Relaxed structures: Ba5Ta4O15

In Ba5Ta4O15, one O atom in 15 (site 1 of 3) was replaced by P or S. All runs used one cell of 24 atoms, in which the atoms and the lattice relaxed.

Ba5Ta4O15 (P-3m1), relaxed in r2SCAN+D3(BJ):
{"group": "P-3m1", "cell": {"a": 5.783, "c": 11.798}, "sites": [["Ba", "1a", 0, 0, 0], ["Ba", "2d", "1/3", "2/3", 0.2117], ["Ba", "2d", "1/3", "2/3", 0.5684], ["O", "3e", 0, 0.5, 0], ["O", "6i", 0.1638, 0.3275, 0.3866], ["O", "6i", 0.1687, 0.3373, 0.8089], ["Ta", "2c", 0, 0, 0.3144], ["Ta", "2d", "1/3", "2/3", 0.896]]}

P substituting for O (site 1 of 3) in Ba5Ta4O15 (P-3m1), 1 in 15, spin-polarized, relaxed in r2SCAN:
{"group": "C2/m", "cell": {"a": 10.444, "b": 5.791, "c": 12.066, "beta": 92.4}, "sites": [["Ba", "2a", 0, 0, 0], ["Ba", "4i", 0.1596, 0.5, 0.2243], ["Ba", "4i", 0.1676, 0.5, 0.5661], ["O", "4e", 0.25, 0.25, 0], ["O", "4i", 0.146, 0, 0.1893], ["O", "4i", 0.1632, 0, 0.6049], ["O", "8j", 0.0742, 0.2442, 0.3864], ["O", "8j", 0.1096, 0.2545, 0.7956], ["P", "2b", 0, 0.5, 0], ["Ta", "4i", 0.013, 0, 0.6818], ["Ta", "4i", 0.1902, 0.5, 0.8837]]}

P substituting for O (site 1 of 3) in Ba5Ta4O15 (P-3m1), 1 in 15, spin-polarized, relaxed in PBEsol:
{"group": "C2/m", "cell": {"a": 10.356, "b": 5.752, "c": 11.985, "beta": 92.29}, "sites": [["Ba", "2a", 0, 0, 0], ["Ba", "4i", 0.159, 0.5, 0.2252], ["Ba", "4i", 0.1673, 0.5, 0.5653], ["O", "4e", 0.25, 0.25, 0], ["O", "4i", 0.1434, 0, 0.1897], ["O", "4i", 0.165, 0, 0.6038], ["O", "8j", 0.0749, 0.2465, 0.3875], ["O", "8j", 0.1097, 0.2531, 0.7948], ["P", "2b", 0, 0.5, 0], ["Ta", "4i", 0.013, 0, 0.6815], ["Ta", "4i", 0.1907, 0.5, 0.8833]]}

P substituting for O (site 1 of 3) in Ba5Ta4O15 (P-3m1), 1 in 15, spin-polarized, relaxed in r2SCAN+D3(BJ):
{"group": "C2/m", "cell": {"a": 10.401, "b": 5.775, "c": 12.017, "beta": 92.36}, "sites": [["Ba", "2a", 0, 0, 0], ["Ba", "4i", 0.1596, 0.5, 0.2244], ["Ba", "4i", 0.1677, 0.5, 0.5664], ["O", "4e", 0.25, 0.25, 0], ["O", "4i", 0.1456, 0, 0.19], ["O", "4i", 0.1635, 0, 0.6044], ["O", "8j", 0.0748, 0.2448, 0.3871], ["O", "8j", 0.1092, 0.2542, 0.7953], ["P", "2b", 0, 0.5, 0], ["Ta", "4i", 0.0125, 0, 0.6813], ["Ta", "4i", 0.19, 0.5, 0.8835]]}

S substituting for O (site 1 of 3) in Ba5Ta4O15 (P-3m1), 1 in 15, relaxed in r2SCAN:
{"group": "C2/m", "cell": {"a": 10.474, "b": 5.801, "c": 11.972, "beta": 92.58}, "sites": [["Ba", "2a", 0, 0, 0], ["Ba", "4i", 0.1594, 0.5, 0.2212], ["Ba", "4i", 0.1678, 0.5, 0.5665], ["O", "4e", 0.25, 0.25, 0], ["O", "4i", 0.1523, 0, 0.1896], ["O", "4i", 0.1625, 0, 0.6055], ["O", "8j", 0.0751, 0.2438, 0.3858], ["O", "8j", 0.1055, 0.2544, 0.7982], ["S", "2b", 0, 0.5, 0], ["Ta", "4i", 0.0131, 0, 0.6822], ["Ta", "4i", 0.1893, 0.5, 0.8862]]}

S substituting for O (site 1 of 3) in Ba5Ta4O15 (P-3m1), 1 in 15, relaxed in PBEsol:
{"group": "C2/m", "cell": {"a": 10.382, "b": 5.767, "c": 11.883, "beta": 92.39}, "sites": [["Ba", "2a", 0, 0, 0], ["Ba", "4i", 0.1592, 0.5, 0.2221], ["Ba", "4i", 0.1676, 0.5, 0.566], ["O", "4e", 0.25, 0.25, 0], ["O", "4i", 0.1496, 0, 0.1902], ["O", "4i", 0.1642, 0, 0.6045], ["O", "8j", 0.076, 0.246, 0.387], ["O", "8j", 0.1054, 0.2531, 0.7975], ["S", "2b", 0, 0.5, 0], ["Ta", "4i", 0.0127, 0, 0.6819], ["Ta", "4i", 0.1896, 0.5, 0.8859]]}

S substituting for O (site 1 of 3) in Ba5Ta4O15 (P-3m1), 1 in 15, relaxed in r2SCAN+D3(BJ):
{"group": "C2/m", "cell": {"a": 10.43, "b": 5.785, "c": 11.921, "beta": 92.51}, "sites": [["Ba", "2a", 0, 0, 0], ["Ba", "4i", 0.1595, 0.5, 0.2214], ["Ba", "4i", 0.1678, 0.5, 0.5668], ["O", "4e", 0.25, 0.25, 0], ["O", "4i", 0.1517, 0, 0.1902], ["O", "4i", 0.1629, 0, 0.605], ["O", "8j", 0.0756, 0.2445, 0.3866], ["O", "8j", 0.1051, 0.2541, 0.7979], ["S", "2b", 0, 0.5, 0], ["Ta", "4i", 0.0127, 0, 0.6817], ["Ta", "4i", 0.1892, 0.5, 0.886]]}
